Relaxed structures: AgAsO3

In AgAsO3, every As atom was replaced by P, Sb or Bi. Each began in the structure of AgAsO3, and the atoms and the lattice relaxed within its symmetry.

AgAsO3 (C2/m), relaxed in BEEF-vdW (VASP):
{"group": "C2/m", "cell": {"a": 5.103, "b": 8.638, "c": 6.38, "beta": 112.37}, "sites": [["Ag", "4i", 0.2072, 0, 0.4103], ["As", "4g", 0, 0.33, 0], ["O", "4i", 0.1947, 0.5, 0.1808], ["O", "8j", 0.2205, 0.3073, 0.8215]]}

AgAsO3 (C2/m), relaxed in r2SCAN+D4 (our DFT code):
{"group": "C2/m", "cell": {"a": 4.99, "b": 8.413, "c": 6.215, "beta": 112.54}, "sites": [["Ag", "4i", 0.2106, 0, 0.4177], ["As", "4g", 0, 0.3297, 0], ["O", "4i", 0.1976, 0.5, 0.1808], ["O", "8j", 0.2204, 0.3086, 0.8207]]}

AgAsO3 (C2/m), relaxed in HSE06 (our DFT code):
{"group": "C2/m", "cell": {"a": 4.986, "b": 8.436, "c": 6.294, "beta": 112.16}, "sites": [["Ag", "4i", 0.2057, 0, 0.4092], ["As", "4g", 0, 0.3303, 0], ["O", "4i", 0.1921, 0.5, 0.1787], ["O", "8j", 0.2228, 0.3078, 0.8254]]}

AgAsO3 (C2/m), relaxed in HISS+SOC (our DFT code):
{"group": "C2/m", "cell": {"a": 4.954, "b": 8.366, "c": 6.27, "beta": 112.31}, "sites": [["Ag", "4i", 0.2045, 0, 0.408], ["As", "4g", 0, 0.3304, 0], ["O", "4i", 0.1917, 0.5, 0.1776], ["O", "8j", 0.223, 0.308, 0.827]]}

AgAsO3 (C2/m), relaxed in LDA (CP2K):
{"group": "C2/m", "cell": {"a": 4.994, "b": 8.474, "c": 6.06, "beta": 112.29}, "sites": [["Ag", "4i", 0.2109, 0, 0.4145], ["As", "4g", 0, 0.3297, 0], ["O", "4i", 0.1993, 0.5, 0.1866], ["O", "8j", 0.2207, 0.3084, 0.8143]]}

AgPO3 (C2/m), unstable to distortion according to a learned potential, relaxed in PBEsol (our DFT code):
{"group": "C2/m", "cell": {"a": 4.656, "b": 7.914, "c": 6.329, "beta": 111.34}, "sites": [["Ag", "4i", 0.2008, 0, 0.4024], ["O", "4i", 0.1892, 0.5, 0.1643], ["O", "8j", 0.2265, 0.3073, 0.8387], ["P", "4g", 0, 0.3308, 0]]}

AgPO3 (C2/m), unstable to distortion according to a learned potential, relaxed in BEEF-vdW (VASP):
{"group": "C2/m", "cell": {"a": 4.677, "b": 7.984, "c": 6.639, "beta": 110.35}, "sites": [["Ag", "4i", 0.1962, 0, 0.3909], ["O", "4i", 0.0317, 0.5, 0.8445], ["O", "8j", 0.1182, 0.1934, 0.8461], ["P", "4g", 0, 0.3314, 0]]}

AgPO3 (C2/m), unstable to distortion according to a learned potential, relaxed in r2SCAN+D4 (our DFT code):
{"group": "C2/m", "cell": {"a": 4.653, "b": 7.853, "c": 6.342, "beta": 111.51}, "sites": [["Ag", "4i", 0.2038, 0, 0.4058], ["O", "4i", 0.026, 0.5, 0.8369], ["O", "8j", 0.1136, 0.1924, 0.8398], ["P", "4g", 0, 0.3306, 0]]}

AgPO3 (C2/m), unstable to distortion according to a learned potential, relaxed in HSE06 (our DFT code):
{"group": "C2/m", "cell": {"a": 4.617, "b": 7.882, "c": 6.538, "beta": 110.52}, "sites": [["Ag", "4i", 0.196, 0, 0.3897], ["O", "4i", 0.0307, 0.5, 0.8438], ["O", "8j", 0.1176, 0.1932, 0.846], ["P", "4g", 0, 0.3316, 0]]}

AgPO3 (C2/m), unstable to distortion according to a learned potential, relaxed in HISS+SOC (our DFT code):
{"group": "C2/m", "cell": {"a": 4.596, "b": 7.83, "c": 6.501, "beta": 110.56}, "sites": [["Ag", "4i", 0.1961, 0, 0.3893], ["O", "4i", 0.0305, 0.5, 0.8441], ["O", "8j", 0.1178, 0.1931, 0.8467], ["P", "4g", 0, 0.3316, 0]]}

AgPO3 (C2/m), unstable to distortion according to a learned potential, relaxed in LDA (CP2K):
{"group": "C2/m", "cell": {"a": 4.639, "b": 7.86, "c": 6.229, "beta": 111.55}, "sites": [["Ag", "4i", 0.2015, 0, 0.4035], ["O", "4i", 0.1896, 0.5, 0.166], ["O", "8j", 0.2259, 0.3075, 0.8372], ["P", "4g", 0, 0.3306, 0]]}

AgSbO3 (C2/m), relaxed in r2SCAN (our DFT code):
{"group": "C2/m", "cell": {"a": 5.392, "b": 9.2, "c": 6.249, "beta": 114.17}, "sites": [["Ag", "4i", 0.2123, 0, 0.4087], ["O", "4i", 0.2069, 0.5, 0.1955], ["O", "8j", 0.2157, 0.3104, 0.8068], ["Sb", "4g", 0, 0.3303, 0]]}

AgSbO3 (C2/m), relaxed in PBEsol (our DFT code):
{"group": "C2/m", "cell": {"a": 5.395, "b": 9.262, "c": 6.155, "beta": 113.92}, "sites": [["Ag", "4i", 0.2137, 0, 0.4064], ["O", "4i", 0.209, 0.5, 0.1997], ["O", "8j", 0.217, 0.3108, 0.8025], ["Sb", "4g", 0, 0.3305, 0]]}

AgSbO3 (C2/m), relaxed in BEEF-vdW (VASP):
{"group": "C2/m", "cell": {"a": 5.489, "b": 9.349, "c": 6.38, "beta": 113.81}, "sites": [["Ag", "4i", 0.2097, 0, 0.4052], ["O", "4i", 0.2033, 0.5, 0.1948], ["O", "8j", 0.2162, 0.3093, 0.808], ["Sb", "4g", 0, 0.3303, 0]]}

AgSbO3 (C2/m), relaxed in r2SCAN+D4 (our DFT code):
{"group": "C2/m", "cell": {"a": 5.383, "b": 9.176, "c": 6.223, "beta": 114.75}, "sites": [["Ag", "4i", 0.2127, 0, 0.4081], ["O", "4i", 0.2102, 0.5, 0.1961], ["O", "8j", 0.2125, 0.3102, 0.8047], ["Sb", "4g", 0, 0.3302, 0]]}

AgSbO3 (C2/m), relaxed in HISS+SOC (our DFT code):
{"group": "C2/m", "cell": {"a": 5.364, "b": 9.114, "c": 6.252, "beta": 113.55}, "sites": [["Ag", "4i", 0.2061, 0, 0.4038], ["O", "4i", 0.1985, 0.5, 0.1932], ["O", "8j", 0.2203, 0.3102, 0.8132], ["Sb", "4g", 0, 0.3306, 0]]}

AgSbO3 (C2/m), relaxed in LDA (CP2K):
{"group": "C2/m", "cell": {"a": 5.426, "b": 9.307, "c": 6.042, "beta": 116.02}, "sites": [["Ag", "4i", 0.1796, 0, 0.3934], ["O", "4i", 0.0131, 0.5, 0.7906], ["O", "8j", 0.0909, 0.1886, 0.7951], ["Sb", "4g", 0, 0.3305, 0]]}

AgBiO3 (C2/m), relaxed in r2SCAN (our DFT code):
{"group": "C2/m", "cell": {"a": 5.718, "b": 9.784, "c": 6.096, "beta": 116.23}, "sites": [["Ag", "4i", 0.1724, 0, 0.3835], ["Bi", "4g", 0, 0.3306, 0], ["O", "4i", 0.0105, 0.5, 0.7783], ["O", "8j", 0.0885, 0.1846, 0.7902]]}

AgBiO3 (C2/m), relaxed in PBEsol (our DFT code):
{"group": "C2/m", "cell": {"a": 5.708, "b": 9.862, "c": 6.007, "beta": 116.83}, "sites": [["Ag", "4i", 0.1669, 0, 0.3774], ["Bi", "4g", 0, 0.331, 0], ["O", "4i", 0.0096, 0.5, 0.7711], ["O", "8j", 0.0829, 0.183, 0.7857]]}

AgBiO3 (C2/m), relaxed in BEEF-vdW (VASP):
{"group": "C2/m", "cell": {"a": 5.847, "b": 10.001, "c": 6.322, "beta": 117.41}, "sites": [["Ag", "4i", 0.1751, 0, 0.3793], ["Bi", "4g", 0, 0.3305, 0], ["O", "4i", 0.005, 0.5, 0.7793], ["O", "8j", 0.0839, 0.1853, 0.7912]]}

AgBiO3 (C2/m), relaxed in r2SCAN+D4 (our DFT code):
{"group": "C2/m", "cell": {"a": 5.712, "b": 9.754, "c": 6.021, "beta": 115.98}, "sites": [["Ag", "4i", 0.1708, 0, 0.3827], ["Bi", "4g", 0, 0.3303, 0], ["O", "4i", 0.0126, 0.5, 0.7771], ["O", "8j", 0.0899, 0.1847, 0.7879]]}

AgBiO3 (C2/m), relaxed in HSE06 (our DFT code):
{"group": "C2/m", "cell": {"a": 5.676, "b": 9.686, "c": 6.283, "beta": 115.58}, "sites": [["Ag", "4i", 0.205, 0, 0.3893], ["Bi", "4g", 0, 0.3308, 0], ["O", "4i", 0.2123, 0.5, 0.2103], ["O", "8j", 0.214, 0.313, 0.7991]]}

AgBiO3 (C2/m), relaxed in HISS+SOC (our DFT code):
{"group": "C2/m", "cell": {"a": 5.626, "b": 9.578, "c": 6.27, "beta": 115.43}, "sites": [["Ag", "4i", 0.2035, 0, 0.3908], ["Bi", "4g", 0, 0.3307, 0], ["O", "4i", 0.2095, 0.5, 0.2074], ["O", "8j", 0.215, 0.3126, 0.8024]]}

AgBiO3 (C2/m), relaxed in LDA (CP2K):
{"group": "C2/m", "cell": {"a": 5.702, "b": 9.865, "c": 5.84, "beta": 116.58}, "sites": [["Ag", "4i", 0.1626, 0, 0.3728], ["Bi", "4g", 0, 0.331, 0], ["O", "4i", 0.0125, 0.5, 0.7648], ["O", "8j", 0.0826, 0.1814, 0.7809]]}

AgPO3 (C2/m), held on the lattice of AgAsO3, relaxed in r2SCAN (our DFT code):
{"group": "C2/m", "cell": {"a": 4.998, "b": 8.442, "c": 6.243, "beta": 112.3}, "sites": [["Ag", "4i", 0.2027, 0, 0.4027], ["O", "4i", 0.1741, 0.5, 0.1707], ["O", "8j", 0.2286, 0.3017, 0.8346], ["P", "4g", 0, 0.3295, 0]]}

AgPO3 (C2/m), held on the lattice of AgAsO3, relaxed in PBEsol (our DFT code):
{"group": "C2/m", "cell": {"a": 5.01, "b": 8.505, "c": 6.143, "beta": 111.81}, "sites": [["Ag", "4i", 0.2053, 0, 0.4046], ["O", "4i", 0.1731, 0.5, 0.1738], ["O", "8j", 0.2299, 0.3021, 0.832], ["P", "4g", 0, 0.3293, 0]]}

AgPO3 (C2/m), held on the lattice of AgAsO3, relaxed in BEEF-vdW (VASP):
{"group": "C2/m", "cell": {"a": 5.103, "b": 8.638, "c": 6.381, "beta": 112.38}, "sites": [["Ag", "4i", 0.1985, 0, 0.3949], ["O", "4i", 0.1705, 0.5, 0.1704], ["O", "8j", 0.2318, 0.2995, 0.8355], ["P", "4g", 0, 0.3289, 0]]}

AgPO3 (C2/m), held on the lattice of AgAsO3, relaxed in r2SCAN+D4 (our DFT code):
{"group": "C2/m", "cell": {"a": 4.99, "b": 8.412, "c": 6.213, "beta": 112.52}, "sites": [["Ag", "4i", 0.2034, 0, 0.4043], ["O", "4i", 0.1753, 0.5, 0.1714], ["O", "8j", 0.2275, 0.3019, 0.8337], ["P", "4g", 0, 0.3294, 0]]}

AgPO3 (C2/m), held on the lattice of AgAsO3, relaxed in HSE06 (our DFT code):
{"group": "C2/m", "cell": {"a": 4.986, "b": 8.436, "c": 6.295, "beta": 112.15}, "sites": [["Ag", "4i", 0.1963, 0, 0.3923], ["O", "4i", 0.1723, 0.5, 0.1679], ["O", "8j", 0.2283, 0.3011, 0.8374], ["P", "4g", 0, 0.3302, 0]]}

AgPO3 (C2/m), held on the lattice of AgAsO3, relaxed in HISS+SOC (our DFT code):
{"group": "C2/m", "cell": {"a": 4.956, "b": 8.364, "c": 6.268, "beta": 112.26}, "sites": [["Ag", "4i", 0.1949, 0, 0.3906], ["O", "4i", 0.1722, 0.5, 0.1668], ["O", "8j", 0.2279, 0.3013, 0.8386], ["P", "4g", 0, 0.3305, 0]]}

AgPO3 (C2/m), held on the lattice of AgAsO3, relaxed in LDA (CP2K):
{"group": "C2/m", "cell": {"a": 4.994, "b": 8.474, "c": 6.06, "beta": 112.3}, "sites": [["Ag", "4i", 0.205, 0, 0.4034], ["O", "4i", 0.1757, 0.5, 0.1754], ["O", "8j", 0.2283, 0.3026, 0.8304], ["P", "4g", 0, 0.3293, 0]]}
